Computed properties of MnCrF4 (Cmmm)

MnCrF4 was modelled from MnNiF4 (Cmmm; itself made from MnF2 by substitution) by replacing Ni by Cr.

Method
We optimised the atoms and lattice with plane-wave PBEsol in VASP, keeping the symmetry. For comparison we relaxed it with the machine-learned potential MACE-MPA-0.

Computing times, on virtual CPUs of a shared server
Method | k-points | One run
PBEsol (VASP) | 8×8×12 | 2.8 min on 2 CPUs
MACE-MPA-0 | n/a | under 1 s on 1 CPU
One run is the wall time to compute the 6-atom cell from scratch, at fixed geometry with those k-points, plus any analysis of its bands, orbitals and charges, which differs between methods.

A machine-learned potential finds that this structure, once disturbed, distorts and gains at least 13 meV per atom. The density of states is a broadened average over interpolated bands, and can be 20% or more from the value at the Fermi level itself. PBEsol often misses the gap of magnetic compounds like this one. The formation energy's elemental references include antiferromagnetic fcc Mn. Bulk MnCrF4 was computed with one antiparallel order, which can lower its symmetry. At its relaxed geometry under PBEsol, the parallel order ends about 55 meV per magnetic atom higher, and no other order was tried.

Structure
data_MnCrF4
_symmetry_space_group_name_H-M 'Cmmm'
_symmetry_Int_Tables_number 65
_cell_length_a 6.642
_cell_length_b 6.719
_cell_length_c 3.361
_cell_angle_alpha 90
_cell_angle_beta 90
_cell_angle_gamma 90
loop_
_atom_site_label
_atom_site_fract_x
_atom_site_fract_y
_atom_site_fract_z
F1 0 0.3079 0
F2 0.2024 0 0.5
Mn1 0 0 0
Cr1 0 0.5 0.5

Properties
Property | PBEsol | MACE-MPA-0
Formation energy (eV/atom) | −2.177 | n/a
Spin moment per atom (μB) | 0.17 | n/a
Volume per atom (Å³) | 12.50 | 13.46
Density of states at E_F (states/eV per atom) | 0.37 | n/a

It has no band gap in PBEsol, and the states at the Fermi level are mainly Cr d.

Stability
At 0 K, MACE-MPA-0 finds it unstable, with imaginary vibration at the zone centre (down to 208i cm⁻¹).